Relaxed structures: Al3PAs2

Biaxial strain was applied to Al3PAs2 in the (11-20) plane. Positive strain is tensile. Indices refer to the conventional cell of the ordered crystal (P3m1). On the cubic axes of the simpler crystal in which P and As aren't told apart, (11-20) is of the type {110}. The atoms and the rest of the lattice relaxed, so that the only stress is the imposed one.

Al3PAs2 (P3m1), +0.5% biaxial strain in the (11-20) plane, relaxed in PBE (VASP):
{"group": "Cm", "cell": {"a": 6.961, "b": 3.988, "c": 19.687, "beta": 90.0}, "sites": [["Al", "2a", 0.1663, 0.5, 0.6716], ["Al", "2a", 0.1664, 0.5, 0.1615], ["Al", "2a", 0.333, 0, 0.3316], ["Al", "2a", 0.333, 0, 0.8315], ["Al", "2a", 0.4995, 0.5, 0.5016], ["Al", "2a", 0.4997, 0.5, 0.0016], ["As", "2a", 0.0004, 0, 0.3752], ["As", "2a", 0.0004, 0, 0.8753], ["As", "2a", 0.167, 0.5, 0.5452], ["As", "2a", 0.3338, 0, 0.2053], ["P", "2a", 0.167, 0.5, 0.0398], ["P", "2a", 0.3336, 0, 0.7098]]}

Al3PAs2 (P3m1), +1% biaxial strain in the (11-20) plane, relaxed in PBE (VASP):
{"group": "Cm", "cell": {"a": 6.996, "b": 3.977, "c": 19.785, "beta": 90.0}, "sites": [["Al", "2a", 0.166, 0.5, 0.6715], ["Al", "2a", 0.1661, 0.5, 0.1614], ["Al", "2a", 0.3326, 0, 0.3315], ["Al", "2a", 0.3326, 0, 0.8314], ["Al", "2a", 0.4991, 0.5, 0.5015], ["Al", "2a", 0.4994, 0.5, 0.0015], ["As", "2a", 0.0008, 0, 0.3753], ["As", "2a", 0.0008, 0, 0.8754], ["As", "2a", 0.1673, 0.5, 0.5453], ["As", "2a", 0.3342, 0, 0.2053], ["P", "2a", 0.1673, 0.5, 0.0399], ["P", "2a", 0.3338, 0, 0.71]]}

Al3PAs2 (P3m1), +1.5% biaxial strain in the (11-20) plane, relaxed in PBE (VASP):
{"group": "Cm", "cell": {"a": 7.03, "b": 3.966, "c": 19.883, "beta": 90.0}, "sites": [["Al", "2a", 0.1657, 0.5, 0.6715], ["Al", "2a", 0.1658, 0.5, 0.1613], ["Al", "2a", 0.3323, 0, 0.3314], ["Al", "2a", 0.3323, 0, 0.8313], ["Al", "2a", 0.4987, 0.5, 0.5014], ["Al", "2a", 0.4992, 0.5, 0.0014], ["As", "2a", 0.0011, 0, 0.3754], ["As", "2a", 0.0011, 0, 0.8754], ["As", "2a", 0.1676, 0.5, 0.5454], ["As", "2a", 0.3346, 0, 0.2054], ["P", "2a", 0.1675, 0.5, 0.04], ["P", "2a", 0.3341, 0, 0.7101]]}

Al3PAs2 (P3m1), +1.5% biaxial strain in the (11-20) plane, other dimensions held, relaxed in PBE (VASP):
{"group": "Cm", "cell": {"a": 7.03, "b": 3.999, "c": 19.883, "beta": 90.0}, "sites": [["Al", "2a", 0.1661, 0.5, 0.6715], ["Al", "2a", 0.1661, 0.5, 0.1614], ["Al", "2a", 0.3327, 0, 0.3315], ["Al", "2a", 0.3327, 0, 0.8314], ["Al", "2a", 0.4992, 0.5, 0.5015], ["Al", "2a", 0.4995, 0.5, 0.0015], ["As", "2a", 0.0007, 0, 0.3752], ["As", "2a", 0.0007, 0, 0.8753], ["As", "2a", 0.1672, 0.5, 0.5453], ["As", "2a", 0.3341, 0, 0.2053], ["P", "2a", 0.1672, 0.5, 0.04], ["P", "2a", 0.3338, 0, 0.71]]}
